Relaxed structures: Al3P2Sb

In Al3P2Sb, one Al atom in 15 (next to 2 P and 2 Sb) was replaced by Si, Ge or Hg. All runs used one cell of 30 atoms, in which the atoms and the lattice relaxed.

Si substituting for Al (next to 2 P and 2 Sb) in Al3P2Sb (I-4m2), 1 in 15, relaxed in r2SCAN:
30
Lattice="-8.0313 4.0211 0 -4.0024 -8.0156 0 -2.0145 6.0184 8.5702" pbc="T T T"
Al -3.993 -4.021 0.006
Al -4.028 0.021 0.006
P -10.027 -3.997 1.309
P -10.025 0.048 1.316
P -6.027 -0.026 1.316
P -6.017 -4.084 1.352
P -2.004 0.084 1.352
Al -10.03 -1.976 2.587
Al -6.022 1.998 2.587
Si -2.009 2.008 2.643
Al -6.04 -2.024 2.652
Al -10.012 2.046 2.652
Sb -3.998 2.008 4.246
Sb -8.051 6.029 4.246
Sb -8.062 -1.999 4.293
Sb -4.01 -2 4.278
Sb -7.99 2.02 4.293
Al -12.069 0.029 5.944
Al -8.026 0.011 5.942
Al -3.983 -0.008 5.944
Al -8.035 4.019 5.953
Al -4.015 4.018 5.953
P -10.046 0 7.232
P -6.006 0.022 7.232
P -10.025 4.012 7.269
P -6.025 4.018 7.268
P -10.056 8.046 7.269
Al -6.004 -1.965 8.564
Al -10.048 1.986 8.564
Al -10.04 6.029 8.568

Si substituting for Al (next to 2 P and 2 Sb) in Al3P2Sb (I-4m2), 1 in 15, relaxed in PBEsol:
30
Lattice="-8.0127 4.0104 0 -3.9942 -7.9964 0 -2.0093 6.0034 8.5477" pbc="T T T"
Al -3.986 -4.012 0.008
Al -4.017 0.021 0.008
P -6.005 -4.081 1.349
P -10.005 -3.988 1.304
P -6.015 -0.034 1.311
P -10.001 0.053 1.311
P -1.998 0.09 1.349
Al -10.006 -1.969 2.572
Al -6.032 -2.027 2.642
Al -9.984 2.047 2.642
Al -6.01 1.988 2.572
Si -2.004 2.003 2.644
Sb -3.995 2.001 4.233
Sb -8.027 6.015 4.233
Sb -8.048 -1.996 4.285
Sb -4.002 -1.995 4.263
Sb -7.967 2.016 4.285
Al -12.044 0.03 5.931
Al -8.008 0.01 5.931
Al -3.971 -0.011 5.931
Al -8.014 4.012 5.941
Al -4.007 4.004 5.941
P -10.025 -0.003 7.211
P -5.991 0.023 7.211
P -10 4 7.252
P -6.011 4.008 7.254
P -10.034 8.027 7.252
Al -5.992 -1.957 8.542
Al -10.024 1.977 8.542
Al -10.017 6.013 8.543

Ge substituting for Al (next to 2 P and 2 Sb) in Al3P2Sb (I-4m2), 1 in 15, spin-polarized, relaxed in r2SCAN:
30
Lattice="-8.0413 4.0756 0 -4.0222 -8.1543 0 -2.0096 6.115 8.5394" pbc="T T T"
Al -8.034 -4.059 0.001
Al -8.05 4.057 0.001
P -10.053 -4.078 1.303
P -6.029 -3.952 1.303
P -2.014 -0.126 1.303
P -10.055 -0.042 1.307
P -6.028 0.04 1.307
Al -10.06 -2.06 2.602
Al -6.034 -1.97 2.622
Al -10.05 1.967 2.622
Ge -2.01 2.038 2.593
Al -6.024 2.058 2.602
Sb -8.055 -2.03 4.273
Sb -4.021 -2.039 4.283
Sb -8.029 2.027 4.273
Sb -4.032 2.037 4.289
Sb -8.03 6.115 4.289
Al -12.06 0.008 5.926
Al -8.042 -0.001 5.918
Al -4.024 -0.01 5.926
Al -8.054 4.06 5.908
Al -4.008 4.092 5.908
P -10.054 4.082 7.235
P -6.031 4.076 7.216
P -10.049 8.146 7.235
P -10.041 0.003 7.255
P -6.043 -0.006 7.255
Al -6.034 2.052 8.534
Al -10.051 6.114 8.537
Al -6.027 6.1 8.534

Ge substituting for Al (next to 2 P and 2 Sb) in Al3P2Sb (I-4m2), 1 in 15, spin-polarized, relaxed in PBEsol:
30
Lattice="-8.0275 4.0685 0 -4.0119 -8.1332 0 -2.0078 6.1009 8.5029" pbc="T T T"
P -10.033 -4.065 1.289
P -6.017 -3.979 1.307
P -2.009 -0.087 1.307
P -10.035 -0.03 1.301
P -6.019 0.033 1.301
Al -10.035 -2.05 2.577
Al -6.024 -1.977 2.606
Al -10.03 1.98 2.606
Ge -2.007 2.034 2.596
Al -6.019 2.053 2.577
Sb -8.042 -2.027 4.255
Sb -4.013 -2.033 4.261
Sb -8.012 2.03 4.255
Sb -4.036 2.035 4.27
Sb -8.006 6.101 4.27
Al -12.041 0.012 5.902
Al -8.027 0.002 5.891
Al -4.012 -0.009 5.902
Al -8.038 4.054 5.891
Al -4.003 4.082 5.891
P -10.024 0.004 7.218
P -6.03 -0.001 7.218
P -10.035 4.073 7.209
P -6.021 4.068 7.198
P -10.035 8.131 7.209
Al -10.026 2.046 8.499
Al -6.021 2.043 8.498
Al -10.035 6.102 8.5
Al -6.021 6.093 8.498
Al -2.016 6.09 8.499

Hg substituting for Al (next to 2 P and 2 Sb) in Al3P2Sb (I-4m2), 1 in 15, relaxed in r2SCAN:
30
Lattice="-7.9217 4.062 0 -3.9638 -8.1293 0 -1.979 6.0956 8.7263" pbc="T T T"
P -9.905 -4.067 1.345
P -5.937 -3.908 1.278
P -1.987 -0.158 1.278
P -9.912 -0.046 1.345
P -5.934 0.042 1.345
Hg -1.98 2.032 2.527
Al -9.95 -2.057 2.658
Al -5.941 -1.975 2.653
Al -9.904 1.97 2.653
Al -5.895 2.053 2.658
Sb -7.94 -2.028 4.379
Sb -3.962 -2.033 4.395
Sb -7.905 2.024 4.379
Sb -3.985 2.033 4.466
Sb -7.897 6.092 4.466
Al -11.853 0.005 6.068
Al -7.923 -0.002 6.052
Al -3.993 -0.01 6.068
Al -7.927 4.041 6.055
Al -3.955 4.084 6.055
P -9.882 0.018 7.432
P -5.964 -0.022 7.432
P -9.921 4.075 7.39
P -5.941 4.062 7.382
P -9.883 8.112 7.39
Al -9.893 2.071 8.718
Al -5.946 2.05 8.703
Al -9.902 6.093 8.719
Al -5.936 6.075 8.703
Al -9.911 10.116 8.718

Hg substituting for Al (next to 2 P and 2 Sb) in Al3P2Sb (I-4m2), 1 in 15, relaxed in PBEsol:
30
Lattice="-7.889 4.0545 0 -3.9468 -8.1131 0 -1.9711 6.0838 8.707" pbc="T T T"
P -9.863 -4.058 1.341
P -5.911 -3.907 1.283
P -1.98 -0.151 1.283
P -9.871 -0.047 1.342
P -5.909 0.044 1.342
Hg -1.972 2.028 2.505
Al -5.916 -1.968 2.645
Al -9.864 1.964 2.645
Al -9.916 -2.054 2.651
Al -5.864 2.051 2.651
Sb -7.911 -2.023 4.369
Sb -3.945 -2.029 4.39
Sb -7.869 2.02 4.369
Sb -3.951 2.03 4.451
Sb -7.882 6.08 4.451
Al -7.89 -0.002 6.038
Al -7.894 4.033 6.042
Al -3.939 4.077 6.042
Al -11.802 0.003 6.056
Al -3.978 -0.006 6.056
P -9.84 0.019 7.42
P -5.94 -0.022 7.42
P -9.88 4.068 7.377
P -5.916 4.055 7.368
P -9.842 8.096 7.377
Al -5.921 2.045 8.681
Al -9.852 2.068 8.698
Al -9.861 6.082 8.699
Al -5.912 6.065 8.681
Al -9.87 10.097 8.698
